Relaxed structures: Sn4Ge9Si3

In Sn4Ge9Si3, one Ge atom in 18 (site 7 of 9) was replaced by P, Ga or In. All runs used one cell of 32 atoms, in which the atoms and the lattice relaxed.

Sn4Ge9Si3 (P1), relaxed in r2SCAN (our DFT code):
32
Lattice="-0.0002 8.2386 0.0003 1.8164 -4.1196 -6.9329 -14.0089 2.06 -0.0054" pbc="T T T"
Ge -10.851 2.059 -6.469
Ge -10.851 6.179 -6.469
Ge -3.205 0 -5.904
Ge -3.205 4.12 -5.904
Sn -7.022 2.059 -5.56
Sn -7.022 6.179 -5.56
Si -10.52 0 -5.173
Si -10.52 4.119 -5.173
Ge -0.867 0 -5.131
Ge -0.867 4.119 -5.131
Sn -4.358 2.06 -4.828
Sn -4.359 6.179 -4.828
Ge -8.192 0 -4.476
Ge -8.192 4.119 -4.476
Ge -0.401 -2.06 -3.824
Ge -0.401 2.059 -3.824
Ge -12.001 0 -3.271
Ge -12.001 4.119 -3.271
Si -4.164 2.06 -2.256
Si -4.165 6.179 -2.256
Ge -7.702 4.119 -2.037
Ge -7.702 8.238 -2.037
Sn -11.307 2.059 -1.819
Ge -1.781 2.061 -1.781
Sn -11.307 6.179 -1.819
Ge -1.781 6.18 -1.781
Ge -5.249 0 -1.44
Ge -5.25 4.119 -1.439
Si -8.762 2.059 -1.213
Si -8.762 6.179 -1.213
Sn -1.158 0.001 -0.321
Sn -1.158 4.12 -0.321

Sn4Ge9Si3 (P1), relaxed in PBEsol (our DFT code):
32
Lattice="-0.0001 8.2442 0.0005 1.8147 -4.1226 -6.9217 -13.9666 2.0613 0.0024" pbc="T T T"
Ge -10.791 2.06 -6.452
Ge -10.791 6.183 -6.452
Ge -3.193 0.001 -5.893
Ge -3.193 4.123 -5.893
Sn -7.01 2.06 -5.549
Sn -7.011 6.182 -5.549
Si -10.493 -0.001 -5.162
Si -10.493 4.121 -5.162
Ge -0.858 0 -5.121
Ge -0.858 4.122 -5.121
Sn -4.348 2.062 -4.814
Sn -4.349 6.184 -4.814
Ge -8.173 -0.001 -4.459
Ge -8.173 4.121 -4.459
Ge -0.409 -2.062 -3.818
Ge -0.409 2.061 -3.817
Ge -11.971 0 -3.262
Ge -11.971 4.122 -3.262
Si -4.153 2.061 -2.244
Si -4.153 6.183 -2.244
Ge -7.674 4.121 -2.025
Ge -7.674 8.244 -2.025
Sn -11.263 2.06 -1.82
Ge -1.777 2.063 -1.769
Sn -11.263 6.182 -1.82
Ge -1.777 6.185 -1.769
Ge -5.232 0 -1.436
Ge -5.232 4.122 -1.436
Si -8.729 2.06 -1.21
Si -8.729 6.182 -1.21
Sn -1.14 0.001 -0.317
Sn -1.14 4.123 -0.317

Sn4Ge9Si3 (P1), relaxed in N12 (VASP):
32
Lattice="-0.0003 8.2062 0.0003 1.8151 -4.1034 -6.9179 -13.9604 2.052 0.0046" pbc="T T T"
Ge -10.797 2.049 -6.438
Ge -10.797 6.152 -6.438
Ge -3.191 0 -5.891
Ge -3.191 4.104 -5.891
Sn -7.001 -2.051 -5.559
Sn -7.001 2.052 -5.558
Si -10.485 -0.002 -5.15
Ge -0.859 0.002 -5.118
Si -10.486 4.101 -5.15
Ge -0.859 4.105 -5.118
Sn -4.346 2.052 -4.802
Sn -4.346 6.155 -4.802
Ge -8.174 0 -4.469
Ge -8.174 4.103 -4.469
Ge -0.399 -2.05 -3.809
Ge -0.399 2.053 -3.809
Ge -11.948 0.003 -3.255
Ge -11.948 4.106 -3.255
Si -4.152 2.051 -2.246
Si -4.152 6.154 -2.246
Ge -7.68 4.102 -2.032
Ge -7.681 8.205 -2.032
Sn -11.246 2.054 -1.798
Ge -1.784 2.052 -1.777
Sn -11.246 6.157 -1.798
Ge -1.784 6.155 -1.777
Ge -5.23 -0.001 -1.439
Ge -5.23 4.102 -1.439
Si -8.721 2.05 -1.208
Si -8.721 6.153 -1.208
Sn -1.151 0.001 -0.315
Sn -1.151 4.104 -0.315

Sn4Ge9Si3 (P1), relaxed in r2SCAN+rVV10 (our DFT code):
32
Lattice="-0.0001 8.2074 0.0003 1.8095 -4.104 -6.9075 -13.9592 2.0521 -0.0062" pbc="T T T"
Ge -10.808 2.052 -6.447
Ge -10.808 6.155 -6.447
Ge -3.194 0 -5.886
Ge -3.194 4.104 -5.886
Sn -7 2.051 -5.54
Sn -7 6.155 -5.539
Si -10.485 0 -5.154
Si -10.485 4.103 -5.154
Ge -0.865 0 -5.113
Ge -0.865 4.104 -5.113
Sn -4.345 2.052 -4.81
Sn -4.345 6.156 -4.81
Ge -8.165 -0.001 -4.457
Ge -8.165 4.103 -4.457
Ge -0.403 -2.052 -3.811
Ge -0.403 2.052 -3.811
Ge -11.964 0 -3.261
Ge -11.964 4.104 -3.261
Si -4.15 2.052 -2.247
Si -4.15 6.156 -2.247
Ge -7.671 4.103 -2.029
Ge -7.672 8.207 -2.028
Sn -11.265 2.051 -1.815
Ge -1.774 2.053 -1.775
Sn -11.265 6.155 -1.815
Ge -1.774 6.156 -1.775
Ge -5.231 0 -1.436
Ge -5.231 4.104 -1.436
Si -8.729 2.051 -1.21
Si -8.729 6.155 -1.21
Sn -1.15 0.001 -0.319
Sn -1.15 4.104 -0.319

Sn4Ge9Si3 (P1), relaxed in HSE06 (our DFT code):
32
Lattice="-0.0004 8.2373 -0.0003 1.8173 -4.1185 -6.9308 -14.0273 2.06 -0.0087" pbc="T T T"
Ge -10.868 2.06 -6.475
Ge -10.868 6.178 -6.475
Ge -3.212 0.002 -5.902
Ge -3.212 4.12 -5.902
Sn -7.03 2.059 -5.563
Sn -7.03 6.178 -5.563
Si -10.533 0 -5.175
Si -10.533 4.119 -5.175
Ge -0.869 0 -5.13
Ge -0.869 4.118 -5.13
Sn -4.369 2.061 -4.829
Sn -4.369 6.18 -4.829
Ge -8.2 0 -4.48
Ge -8.201 4.119 -4.48
Ge -0.4 -2.06 -3.82
Ge -0.4 2.059 -3.821
Ge -12.014 0.001 -3.27
Ge -12.014 4.12 -3.27
Si -4.173 2.06 -2.261
Si -4.173 6.178 -2.261
Ge -7.712 4.118 -2.04
Ge -7.713 8.237 -2.04
Sn -11.319 2.06 -1.82
Ge -1.786 2.061 -1.777
Sn -11.319 6.179 -1.82
Ge -1.786 6.179 -1.777
Ge -5.259 0 -1.443
Ge -5.259 4.119 -1.443
Si -8.777 2.059 -1.215
Si -8.778 6.177 -1.216
Sn -1.16 0.001 -0.319
Sn -1.16 4.12 -0.319

P substituting for Ge (site 7 of 9) in Sn4Ge9Si3 (P1), 1 in 18, relaxed in r2SCAN (our DFT code):
32
Lattice="0.0057 8.2341 -0.0142 1.81 -4.1038 -6.9608 -13.9395 2.0489 0.0019" pbc="T T T"
Ge -10.804 2.074 -6.462
Ge -10.806 6.163 -6.475
Ge -3.174 -0.011 -5.931
Ge -3.183 4.127 -5.932
Sn -7.03 -2.044 -5.588
Sn -7.013 2.059 -5.594
Si -10.505 0.006 -5.156
Ge -0.827 0.018 -5.162
Si -10.468 4.122 -5.181
Ge -0.833 4.108 -5.167
Sn -4.335 2.053 -4.861
Sn -4.353 6.183 -4.864
Ge -8.175 0.012 -4.459
Ge -8.149 4.124 -4.484
Ge -0.354 -2.053 -3.867
Ge -0.414 2.065 -3.844
P -11.915 -0.001 -3.302
Ge -11.957 4.124 -3.314
Si -4.148 2.056 -2.283
Si -4.115 6.168 -2.294
Ge -7.662 4.119 -2.047
Ge -7.637 8.227 -2.046
Sn -11.255 2.07 -1.822
Ge -1.775 2.058 -1.793
Sn -11.259 6.177 -1.817
Ge -1.724 6.173 -1.816
Ge -5.192 -0.008 -1.432
Ge -5.202 4.116 -1.445
Si -8.705 2.047 -1.217
Si -8.711 6.184 -1.224
Sn -1.159 -0.003 -0.333
Sn -1.148 4.118 -0.341

P substituting for Ge (site 7 of 9) in Sn4Ge9Si3 (P1), 1 in 18, relaxed in PBEsol (our DFT code):
32
Lattice="-0.0013 8.2372 -0.0019 1.8067 -4.1173 -6.9467 -13.8852 2.0615 0.0058" pbc="T T T"
Ge -10.739 2.074 -6.444
Ge -10.747 6.167 -6.446
Ge -3.17 -0.016 -5.915
Ge -3.179 4.131 -5.906
Sn -7.017 -2.047 -5.578
Sn -6.998 2.058 -5.574
Si -10.431 4.122 -5.165
Si -10.462 0.002 -5.137
Ge -0.824 0.012 -5.148
Ge -0.831 4.104 -5.144
Sn -4.321 2.051 -4.846
Sn -4.353 6.183 -4.838
Ge -8.122 4.121 -4.456
Ge -8.142 0.007 -4.433
Ge -0.356 -2.06 -3.86
Ge -0.439 2.058 -3.826
P -11.871 0.003 -3.285
Ge -11.929 4.123 -3.308
Si -4.147 2.065 -2.275
Si -4.111 6.179 -2.276
Ge -7.627 4.125 -2.029
Ge -7.601 8.233 -2.018
Sn -11.2 2.074 -1.826
Ge -1.78 2.062 -1.772
Sn -11.206 6.173 -1.826
Ge -1.725 6.177 -1.8
Ge -5.163 0 -1.427
Ge -5.181 4.125 -1.437
Si -8.658 2.049 -1.212
Si -8.668 6.189 -1.21
Sn -1.144 -0.003 -0.332
Sn -1.136 4.124 -0.334

P substituting for Ge (site 7 of 9) in Sn4Ge9Si3 (P1), 1 in 18, relaxed in N12 (VASP):
32
Lattice="0.0024 8.2054 -0.0075 1.8069 -4.0958 -6.9392 -13.863 2.0473 0.0141" pbc="T T T"
Ge -10.731 2.066 -6.412
Ge -10.736 6.14 -6.421
Ge -3.155 -0.014 -5.906
Ge -3.165 4.115 -5.901
Sn -7.004 -2.035 -5.582
Sn -6.985 2.052 -5.585
Si -10.459 0.003 -5.105
Ge -0.812 0.014 -5.142
Si -10.416 4.105 -5.143
Ge -0.819 4.093 -5.141
Sn -4.312 2.045 -4.834
Sn -4.338 6.161 -4.831
Ge -8.113 4.108 -4.466
Ge -8.141 0.013 -4.44
Ge -0.336 -2.05 -3.849
Ge -0.415 2.055 -3.825
P -11.836 0.001 -3.27
Ge -11.885 4.11 -3.286
Si -4.131 2.052 -2.275
Si -4.099 6.147 -2.281
Ge -7.624 4.104 -2.033
Ge -7.591 8.199 -2.027
Sn -11.174 2.055 -1.802
Ge -1.776 2.053 -1.784
Sn -11.18 6.161 -1.796
Ge -1.727 6.152 -1.809
Ge -5.149 -0.006 -1.428
Ge -5.167 4.102 -1.439
Si -8.644 2.036 -1.211
Si -8.65 6.165 -1.214
Sn -1.152 -0.004 -0.334
Sn -1.141 4.106 -0.339

P substituting for Ge (site 7 of 9) in Sn4Ge9Si3 (P1), 1 in 18, relaxed in r2SCAN+rVV10 (our DFT code):
32
Lattice="0.0066 8.198 -0.0181 1.802 -4.0823 -6.9313 -13.8889 2.0384 -0.0012" pbc="T T T"
Ge -10.76 6.137 -6.454
Ge -10.759 2.065 -6.439
Ge -3.163 -0.009 -5.912
Ge -3.172 4.111 -5.913
Sn -7.01 -2.032 -5.566
Sn -6.992 2.052 -5.573
Si -10.429 4.105 -5.162
Ge -0.832 4.091 -5.152
Si -10.469 0.007 -5.137
Ge -0.825 0.02 -5.144
Sn -4.322 2.046 -4.845
Sn -4.342 6.159 -4.85
Ge -8.121 4.108 -4.464
Ge -8.15 0.015 -4.437
Ge -0.353 -2.042 -3.854
Ge -0.416 2.058 -3.831
P -11.877 0 -3.291
Ge -11.918 4.109 -3.304
Si -4.133 2.045 -2.275
Si -4.098 6.141 -2.287
Ge -7.631 4.102 -2.039
Ge -7.605 8.191 -2.041
Ge -1.768 2.048 -1.787
Sn -11.215 2.062 -1.818
Ge -1.715 6.145 -1.815
Sn -11.218 6.153 -1.815
Ge -5.174 -0.008 -1.429
Ge -5.184 4.097 -1.444
Si -8.674 2.039 -1.215
Si -8.679 6.158 -1.223
Sn -1.148 -0.005 -0.332
Sn -1.137 4.1 -0.342

P substituting for Ge (site 7 of 9) in Sn4Ge9Si3 (P1), 1 in 18, relaxed in HSE06 (our DFT code):
32
Lattice="-0.0007 8.2163 0.0035 1.8186 -4.1113 -6.9689 -13.9545 2.0553 0.0136" pbc="T T T"
Ge -10.813 2.065 -6.458
Ge -10.814 6.148 -6.451
Ge -3.178 -0.01 -5.93
Ge -3.189 4.116 -5.921
Sn -7.033 -2.049 -5.591
Sn -7.017 2.049 -5.587
Ge -0.828 0.011 -5.168
Si -10.471 4.104 -5.163
Ge -0.838 4.091 -5.16
Si -10.509 -0.003 -5.144
Sn -4.343 2.049 -4.854
Sn -4.366 6.166 -4.851
Ge -8.175 0.002 -4.458
Ge -8.152 4.104 -4.467
Ge -0.343 -2.057 -3.869
Ge -0.407 2.05 -3.836
P -11.919 0 -3.291
Ge -11.96 4.1 -3.288
Si -4.156 2.057 -2.281
Si -4.124 6.162 -2.285
Ge -7.673 4.112 -2.029
Ge -7.654 8.213 -2.024
Sn -11.264 2.047 -1.79
Ge -1.781 2.056 -1.791
Sn -11.27 6.159 -1.798
Ge -1.732 6.166 -1.804
Ge -5.201 -0.003 -1.434
Ge -5.21 4.114 -1.438
Si -8.724 2.042 -1.206
Si -8.731 6.173 -1.202
Sn -1.156 0.001 -0.329
Sn -1.154 4.112 -0.335

Ga substituting for Ge (site 7 of 9) in Sn4Ge9Si3 (P1), 1 in 18, relaxed in r2SCAN (our DFT code):
32
Lattice="-0.0001 8.1461 0.0004 1.8257 -4.0734 -6.9702 -14.0764 2.0367 -0.0041" pbc="T T T"
Ge -10.881 2.027 -6.508
Ge -10.881 6.118 -6.508
Ge -3.213 0.008 -5.958
Ge -3.207 4.065 -5.96
Sn -7.049 2.037 -5.584
Sn -7.037 6.108 -5.582
Si -10.562 -0.001 -5.19
Ge -0.889 -0.014 -5.174
Si -10.576 4.073 -5.185
Ge -0.885 4.086 -5.175
Sn -4.393 2.041 -4.841
Sn -4.377 6.106 -4.845
Ge -8.242 -0.003 -4.495
Ge -8.247 4.075 -4.484
Ge -0.393 2.036 -3.848
Ge -0.402 6.109 -3.824
Ga -12.097 0 -3.368
Ge -12.059 4.073 -3.276
Si -4.167 2.036 -2.269
Si -4.183 6.11 -2.268
Ge -7.745 0.002 -2.05
Ge -7.741 4.07 -2.045
Sn -11.351 1.975 -1.808
Ge -1.781 2.037 -1.802
Ge -1.807 6.11 -1.805
Sn -11.349 6.17 -1.808
Ge -5.293 0.001 -1.455
Ge -5.289 4.072 -1.453
Si -8.817 2.041 -1.201
Si -8.812 6.105 -1.202
Sn -1.145 4.078 -0.305
Sn -1.144 8.142 -0.306

Ga substituting for Ge (site 7 of 9) in Sn4Ge9Si3 (P1), 1 in 18, relaxed in PBEsol (our DFT code):
32
Lattice="0.0001 8.1237 0.0008 1.8231 -4.0625 -6.9611 -14.0385 2.0309 0.0007" pbc="T T T"
Ge -10.828 2.022 -6.497
Ge -10.83 6.099 -6.497
Ge -3.208 0.011 -5.954
Ge -3.2 4.052 -5.957
Sn -7.037 2.031 -5.575
Sn -7.022 6.09 -5.572
Si -10.537 -0.002 -5.178
Ge -0.885 -0.014 -5.171
Si -10.552 4.061 -5.171
Ge -0.881 4.075 -5.171
Sn -4.387 2.036 -4.828
Sn -4.365 6.089 -4.834
Ge -8.224 -0.004 -4.476
Ge -8.23 4.064 -4.467
Ge -0.397 2.03 -3.845
Ge -0.413 6.092 -3.817
Ga -12.076 -0.001 -3.369
Ge -12.03 4.061 -3.263
Si -4.154 2.031 -2.262
Si -4.173 6.094 -2.262
Ge -7.717 4.058 -2.036
Ge -7.722 8.126 -2.039
Sn -11.313 1.961 -1.811
Ge -1.774 2.032 -1.797
Ge -1.804 6.093 -1.795
Sn -11.31 6.16 -1.811
Ge -5.279 0.002 -1.456
Ge -5.275 4.06 -1.453
Si -8.789 2.034 -1.193
Si -8.783 6.088 -1.195
Sn -1.128 4.066 -0.299
Sn -1.127 8.121 -0.3

Ga substituting for Ge (site 7 of 9) in Sn4Ge9Si3 (P1), 1 in 18, relaxed in N12 (VASP):
32
Lattice="-0.0001 8.1064 0.0005 1.8224 -4.0537 -6.9526 -14.019 2.0268 0.0043" pbc="T T T"
Ge -10.819 2.018 -6.471
Ge -10.822 6.081 -6.472
Ge -3.201 0.011 -5.942
Ge -3.194 4.042 -5.946
Sn -7.026 2.029 -5.577
Sn -7.008 6.077 -5.575
Si -10.514 -0.005 -5.177
Ge -0.881 -0.008 -5.163
Si -10.539 4.051 -5.154
Ge -0.878 4.067 -5.163
Sn -4.381 2.031 -4.814
Sn -4.356 6.075 -4.819
Ge -8.215 -0.004 -4.486
Ge -8.226 4.057 -4.475
Ge -0.387 2.029 -3.835
Ge -0.41 6.083 -3.815
Ga -12.044 0.001 -3.37
Ge -11.996 4.054 -3.245
Si -4.152 2.026 -2.26
Si -4.169 6.079 -2.26
Ge -7.718 0.001 -2.042
Ge -7.717 4.049 -2.038
Sn -11.282 1.951 -1.783
Ge -1.783 2.03 -1.8
Ge -1.809 6.081 -1.801
Sn -11.28 6.155 -1.784
Ge -5.268 0 -1.457
Ge -5.266 4.051 -1.454
Si -8.768 2.028 -1.191
Si -8.763 6.076 -1.192
Sn -1.136 -0.002 -0.304
Sn -1.135 4.059 -0.302

Ga substituting for Ge (site 7 of 9) in Sn4Ge9Si3 (P1), 1 in 18, relaxed in r2SCAN+rVV10 (our DFT code):
32
Lattice="-0.0001 8.1168 0.0004 1.819 -4.0588 -6.9433 -14.0262 2.0294 -0.0046" pbc="T T T"
Ge -10.837 2.02 -6.484
Ge -10.839 6.096 -6.484
Ge -3.203 0.009 -5.936
Ge -3.196 4.05 -5.94
Sn -7.026 2.03 -5.563
Sn -7.013 6.086 -5.561
Si -10.527 -0.001 -5.169
Ge -0.886 -0.013 -5.155
Si -10.541 4.058 -5.165
Ge -0.883 4.072 -5.155
Sn -4.379 2.033 -4.822
Sn -4.361 6.084 -4.827
Ge -8.213 -0.003 -4.475
Ge -8.219 4.06 -4.465
Ge -0.393 2.029 -3.834
Ge -0.404 6.087 -3.809
Ga -12.06 0 -3.356
Ge -12.02 4.059 -3.262
Si -4.152 2.029 -2.258
Si -4.169 6.088 -2.258
Ge -7.715 0.003 -2.042
Ge -7.711 4.055 -2.037
Sn -11.31 1.967 -1.806
Ge -1.774 2.03 -1.794
Sn -11.308 6.15 -1.806
Ge -1.801 6.088 -1.795
Ge -5.274 0.002 -1.451
Ge -5.271 4.057 -1.449
Si -8.784 2.033 -1.197
Si -8.779 6.083 -1.199
Sn -1.136 4.063 -0.302
Sn -1.136 8.113 -0.304

Ga substituting for Ge (site 7 of 9) in Sn4Ge9Si3 (P1), 1 in 18, relaxed in HSE06 (our DFT code):
32
Lattice="-0.0011 8.1848 0.0004 1.828 -4.0929 -6.948 -14.0897 2.0481 -0.0039" pbc="T T T"
Ge -10.897 2.037 -6.489
Ge -10.898 6.149 -6.491
Ge -3.223 0.009 -5.927
Ge -3.216 4.086 -5.931
Sn -7.052 2.049 -5.568
Sn -7.041 6.136 -5.567
Si -10.564 -0.001 -5.176
Si -10.584 4.093 -5.175
Ge -0.89 -0.011 -5.148
Ge -0.886 4.105 -5.147
Sn -4.395 2.052 -4.832
Sn -4.379 6.135 -4.834
Ge -8.238 -0.003 -4.495
Ge -8.248 4.094 -4.482
Ge -0.389 2.046 -3.832
Ge -0.404 6.139 -3.81
Ga -12.107 0.002 -3.345
Ge -12.064 4.094 -3.258
Si -4.179 2.047 -2.26
Si -4.197 6.14 -2.258
Ge -7.752 0.004 -2.046
Ge -7.748 4.091 -2.04
Sn -11.356 1.993 -1.81
Ge -1.788 2.047 -1.783
Ge -1.817 6.139 -1.786
Sn -11.354 6.193 -1.809
Ge -5.299 0.003 -1.453
Ge -5.295 4.092 -1.45
Si -8.825 2.052 -1.205
Si -8.821 6.134 -1.207
Sn -1.15 4.097 -0.304
Sn -1.151 8.181 -0.305

In substituting for Ge (site 7 of 9) in Sn4Ge9Si3 (P1), 1 in 18, relaxed in r2SCAN (our DFT code):
32
Lattice="-0.0001 8.1782 0.0006 1.8369 -4.0896 -6.9938 -14.1682 2.0447 -0.0056" pbc="T T T"
Ge -10.955 2.033 -6.532
Ge -10.956 6.143 -6.532
Ge -3.257 0.02 -5.989
Ge -3.244 4.07 -5.995
Sn -7.075 2.055 -5.594
Sn -7.046 6.122 -5.59
Si -10.555 -0.003 -5.273
Ge -0.927 -0.001 -5.204
Si -10.627 4.089 -5.212
Ge -0.92 4.091 -5.205
Sn -4.42 2.053 -4.854
Sn -4.378 6.127 -4.859
Ge -8.257 -0.006 -4.537
Ge -8.289 4.093 -4.504
Ge -0.404 2.044 -3.861
Ge -0.564 6.134 -3.855
In -12.223 -0.001 -3.369
Ge -12.135 4.089 -3.303
Si -4.193 2.042 -2.276
Si -4.237 6.137 -2.269
Ge -7.805 0.006 -2.073
Ge -7.771 4.082 -2.057
Ge -1.794 2.044 -1.805
Sn -11.375 2.064 -1.761
Sn -11.369 6.113 -1.761
Ge -1.867 6.135 -1.778
Ge -5.345 0.005 -1.47
Ge -5.324 4.085 -1.465
Si -8.843 2.06 -1.192
Si -8.832 6.117 -1.195
Sn -1.156 0.003 -0.305
Sn -1.159 4.087 -0.303

In substituting for Ge (site 7 of 9) in Sn4Ge9Si3 (P1), 1 in 18, relaxed in PBEsol (our DFT code):
32
Lattice="0.0006 8.1515 0.0014 1.8353 -4.0768 -6.9886 -14.1345 2.0369 0.0008" pbc="T T T"
Ge -10.906 2.023 -6.52
Ge -10.908 6.122 -6.52
Ge -3.25 0.023 -5.991
Ge -3.236 4.052 -5.998
Sn -7.067 2.05 -5.59
Sn -7.026 6.098 -5.58
Si -10.537 -0.005 -5.251
Ge -0.92 -0.001 -5.206
Si -10.605 4.074 -5.202
Ge -0.912 4.076 -5.207
Sn -4.417 2.046 -4.841
Sn -4.359 6.105 -4.847
Ge -8.24 -0.009 -4.523
Ge -8.276 4.081 -4.488
Ge -0.408 2.037 -3.861
Ge -0.583 6.113 -3.851
In -12.212 -0.002 -3.363
Ge -12.11 4.075 -3.297
Si -4.18 2.035 -2.269
Si -4.227 6.118 -2.263
Ge -7.785 0.007 -2.068
Ge -7.75 4.067 -2.049
Ge -1.787 2.038 -1.805
Sn -11.339 2.053 -1.76
Sn -11.332 6.094 -1.76
Ge -1.863 6.114 -1.765
Ge -5.336 0.006 -1.472
Ge -5.311 4.07 -1.467
Si -8.816 2.051 -1.182
Si -8.803 6.098 -1.189
Sn -1.137 0.006 -0.3
Sn -1.14 4.07 -0.296

In substituting for Ge (site 7 of 9) in Sn4Ge9Si3 (P1), 1 in 18, relaxed in N12 (VASP):
32
Lattice="0.0001 8.1373 0.0012 1.8346 -4.0696 -6.9808 -14.1234 2.0342 0.0019" pbc="T T T"
Ge -10.907 2.024 -6.498
Ge -10.909 6.105 -6.501
Ge -3.243 0.021 -5.976
Ge -3.229 4.047 -5.984
Sn -7.059 2.044 -5.594
Sn -7.022 6.089 -5.588
Si -10.517 -0.007 -5.259
Ge -0.917 0.005 -5.197
Si -10.596 4.067 -5.184
Ge -0.909 4.072 -5.199
Sn -4.412 2.043 -4.829
Sn -4.361 6.094 -4.834
Ge -8.239 -0.01 -4.53
Ge -8.274 4.073 -4.497
Ge -0.4 2.038 -3.851
Ge -0.576 6.106 -3.85
In -12.187 -0.001 -3.375
Ge -12.084 4.071 -3.279
Si -4.182 2.032 -2.268
Si -4.229 6.105 -2.261
Ge -7.783 0.004 -2.067
Ge -7.754 4.06 -2.051
Ge -1.799 2.036 -1.808
Ge -1.873 6.103 -1.776
Sn -11.319 2.042 -1.74
Sn -11.312 6.095 -1.737
Ge -5.326 0.005 -1.47
Ge -5.307 4.063 -1.464
Si -8.803 2.046 -1.185
Si -8.792 6.087 -1.188
Sn -1.148 0.005 -0.306
Sn -1.15 4.065 -0.301

In substituting for Ge (site 7 of 9) in Sn4Ge9Si3 (P1), 1 in 18, relaxed in r2SCAN+rVV10 (our DFT code):
32
Lattice="0 8.14 0.0005 1.8306 -4.0704 -6.9692 -14.1201 2.035 -0.0056" pbc="T T T"
Ge -10.911 2.023 -6.51
Ge -10.913 6.114 -6.51
Ge -3.246 0.021 -5.973
Ge -3.233 4.05 -5.98
Sn -7.053 2.047 -5.574
Sn -7.022 6.093 -5.569
Si -10.522 -0.003 -5.251
Ge -0.924 -0.001 -5.189
Si -10.594 4.07 -5.192
Ge -0.917 4.071 -5.19
Sn -4.407 2.044 -4.836
Sn -4.362 6.098 -4.842
Ge -8.231 -0.006 -4.516
Ge -8.265 4.075 -4.484
Ge -0.405 2.035 -3.849
Ge -0.571 6.105 -3.841
In -12.191 -0.001 -3.359
Ge -12.099 4.07 -3.292
Si -4.176 2.033 -2.267
Si -4.223 6.108 -2.261
Ge -7.776 0.007 -2.066
Ge -7.741 4.063 -2.049
Ge -1.787 2.035 -1.8
Sn -11.334 2.052 -1.756
Sn -11.328 6.086 -1.757
Ge -1.862 6.106 -1.768
Ge -5.329 0.005 -1.468
Ge -5.306 4.065 -1.463
Si -8.811 2.05 -1.187
Si -8.798 6.089 -1.191
Sn -1.144 0.004 -0.302
Sn -1.148 4.067 -0.3

In substituting for Ge (site 7 of 9) in Sn4Ge9Si3 (P1), 1 in 18, relaxed in HSE06 (our DFT code):
32
Lattice="-0.0014 8.1607 0.0019 1.8417 -4.0823 -7.0065 -14.1854 2.0427 -0.0014" pbc="T T T"
Ge -10.968 6.123 -6.55
Ge -10.966 2.036 -6.545
Ge -3.264 0.021 -6.002
Ge -3.249 4.062 -6.006
Sn -7.078 2.051 -5.597
Sn -7.048 6.109 -5.588
Si -10.556 -0.006 -5.291
Ge -0.926 0 -5.214
Si -10.636 4.082 -5.214
Ge -0.917 4.082 -5.214
Sn -4.423 2.049 -4.862
Sn -4.378 6.113 -4.864
Ge -8.259 -0.006 -4.536
Ge -8.297 4.084 -4.504
Ge -0.412 2.04 -3.862
Ge -0.58 6.12 -3.854
In -12.245 0.003 -3.418
Ge -12.153 4.083 -3.311
Si -4.202 2.039 -2.287
Si -4.245 6.125 -2.277
Ge -7.812 0.009 -2.072
Ge -7.784 4.074 -2.057
Sn -11.379 2.045 -1.753
Ge -1.8 2.041 -1.801
Sn -11.376 6.115 -1.75
Ge -1.872 6.121 -1.768
Ge -5.352 0.005 -1.474
Ge -5.333 4.077 -1.47
Si -8.851 2.054 -1.176
Si -8.841 6.108 -1.182
Sn -1.158 0.004 -0.301
Sn -1.162 4.077 -0.297
